Y5Se4S (I4/mmm)

Y5Se4S was modelled from La5Se4S (I4/mmm) by replacing La by Y.

How was it computed?
The geometry is from r2SCAN (our DFT code, 500 eV cutoff) under symmetry constraints. Values from PBEsol (our DFT code) and the machine-learned potential PET-OMAD-S follow a separate relaxation.

Computing times, on virtual CPUs of a shared AMD EPYC server
Method | k-points | One run
r2SCAN (our DFT code) | 7×7×7 | 58 s on 1 CPU
r2SCAN (VASP) | 7×7×7 | not given
PBEsol (our DFT code) | 7×7×7 | 32 s on 2 CPUs
OFR2 (VASP) | 7×7×7 | not given
HSE06 (our DFT code) | 7×7×7 | 48 s on 12 CPUs
PET-OMAD-S | n/a | under 1 s on 1 CPU
One run is the wall time to compute the 10-atom cell from scratch, at fixed geometry with those k-points, plus any analysis of its bands, orbitals and charges, which differs between methods.

The formation energy's elemental references include the S8 molecule. The density of states is a broadened average over interpolated bands, and can be 20% or more from the value at the Fermi level itself.

Where are the atoms?
The crystal is tetragonal (I4/mmm). Its primitive cell in POSCAR format:
Y5Se4S
1.0
0 -4.0288 0
-4.0288 0 0
2.0144 -2.0144 -14.3911
S Se Y
1 4 5
Direct
0.5 0.5 0
0.1011 0.8989 0.7979
0.8989 0.1011 0.2021
0.3044 0.6956 0.3912
0.6956 0.3044 0.6088
0 0 0
0.2045 0.7955 0.5909
0.7955 0.2045 0.4091
0.4063 0.5937 0.1874
0.5937 0.4063 0.8126

What does the calculation predict?
Property | r2SCAN | PBEsol | PET-OMAD-S
Formation energy (eV/atom) | −2.075 | −1.912 | −1.912
Volume per atom (Å³) | 23.36 | 22.51 | 22.47
Bulk modulus (GPa) | n/a | n/a | 86
Density of states at E_F (states/eV per atom) | 0.47 | 0.47 | n/a

It has no band gap in r2SCAN, and the states at the Fermi level are mainly Y d. It has none in HSE06 either.

What is known of its stability?
At 0 K, PET-OMAD-S finds no imaginary vibration in a supercell of 40 atoms.